V4Ru3Cu9 (P-6m2)

The starting structure is that of Ta4Rh3Pd9 (P-6m2), with Ta replaced by V, Pd replaced by Cu, and Rh replaced by Ru.

Method
VASP relaxed the atoms and the lattice in PBE, with PBE PAW potentials (V_pv, Cu, Ru_pv), a 520 eV cutoff, Gaussian smearing of 0.1 eV and 6×6×3 k-points along the computed cell's own vectors. The spins are collinear and spin–orbit coupling is left out, so no moment has an orbital part. An atom's moment is the part within a sphere round it, so the atoms' moments needn't add up to the cell's. In a test, such moments on V to Ni lay typically 0.2 to 0.4 μB from measured ordered moments. In a test, a search of spin orders like the one below ended with antiparallel spins for three in four known antiferromagnets, and with parallel ones for seven in eight ferromagnets.

Computing times, on virtual CPUs of a shared Intel Xeon server
Method | k-points | Work | Runs | Total CPU time
PBE (VASP) | 6×6×3 | 1 cell of 16 atoms, relaxed | 3 | 93 min
A total includes any relaxation, mostly from another method's geometry, and further runs for band edges, spin states, other properties or references, whose cells and meshes can differ.

The PBE formation energy is against the pure elements, each relaxed by the same method, and has no fitted corrections. In a test on known compounds, such values lay typically 0.05 eV per atom from measured enthalpies, and over 0.18 in one case of ten.

Structure
The crystal is hexagonal (P-6m2). Its 16-atom cell in POSCAR format:
V4Ru3Cu9
1.0
5.3624 0 0
-2.6812 4.644 0
0 0 8.4133
V Cu Ru
4 9 3
Direct
0.3333 0.6667 0.5
0 0 0
0.6667 0.3333 0.7236
0.6667 0.3333 0.2764
0.5018 0.4982 0
0.5018 0.0037 0
0.9963 0.4982 0
0.6627 0.8314 0.7562
0.1686 0.8314 0.7562
0.1686 0.3373 0.7562
0.6627 0.8314 0.2438
0.1686 0.8314 0.2438
0.1686 0.3373 0.2438
0.837 0.163 0.5
0.837 0.674 0.5
0.326 0.163 0.5

Spin moments in μB, in the same order of atoms:
PBE: 1.10 2.14 −0.06 −0.06 0.08 0.08 0.08 0.06 0.06 0.06 0.06 0.06 0.06 −0.06 −0.06 −0.06

Results
Net spin moment of the 16-atom cell: PBE gives 3.95 μB
Formation energy: PBE gives 0.069 eV/atom
Volume: PBE gives 13.09 Å³ per atom

In PBE the state given has parallel spins, and no gap or one of under 0.1 eV. Its spins started with sizes of 2.5 μB on V. The crystal was first relaxed from a start with parallel spins, and one other pattern of signs was then tried at that geometry. The first state is the one given. The other had antiparallel spins that don't cancel, with a net moment of 2.15 μB for this cell, and lay 31 meV per atom of V above it. An order that wasn't tried may lie lower. The relaxation kept the symmetry of the atoms and their starting spins. Any distortions of under 0.02 Å were then averaged out.

As the formation energy is positive, the crystal is unstable against its elements in this method.